Crystal record: Cd2BiCl (R-3m)

This crystal was derived from Cd2AsCl (R-3m; itself made from MnTe by substitution) by replacing As by Bi.

VASP relaxed the cell in PBE, with PBE PAW potentials (Cl, Cd, Bi_d), a 450 eV cutoff, Gaussian smearing of 0.1 eV. A copy was also relaxed with the machine-learned potential PET-OMAD-S and r2SCAN (our DFT code).

Computing times, on virtual CPUs of a shared Intel Xeon (Granite Rapids) server
Method | k-points | One run
PBE (VASP) | 10×10×10 | not given
r2SCAN (our DFT code) | 10×10×10 | 56 s on 1 CPU
PET-OMAD-S | n/a | under 1 s on 1 CPU
One run is the wall time to compute the 4-atom cell from scratch, at fixed geometry with those k-points, plus any analysis of its bands, orbitals and charges, which differs between methods.

A machine-learned potential finds that this structure, once disturbed, distorts and gains at least 82 meV per atom. The density of states is a broadened average over interpolated bands, and can be 20% or more from the value at the Fermi level itself. The Fermi velocity is from interpolated bands, which at times puts it 10 to 20% too low.

Method | Formation energy (eV/atom) | Volume per atom (Å³) | Density of states at E_F (states/eV per atom) | Mean Fermi velocity (10⁵ m/s)
PBE | −0.240 | 29.24 | 0.33 | 6.9
PET-OMAD-S | −0.224 | 26.88 | n/a | n/a
r2SCAN | −0.327 | 28.11 | 0.27 | 7.2

It has no band gap in PBE, and the states at the Fermi level are mainly Bi p and Cd s.

At 0 K, PET-OMAD-S finds it unstable against strain.

{"space_group": "R-3m (No. 166, hexagonal axes)", "abc_angstrom": [4.372, 4.372, 21.197], "angles": [90, 90, 120], "sites": [["Cl", "3b", 0, 0, 0.5], ["Bi", "3a", 0, 0, 0], ["Cd", "6c", 0, 0, 0.2541]]}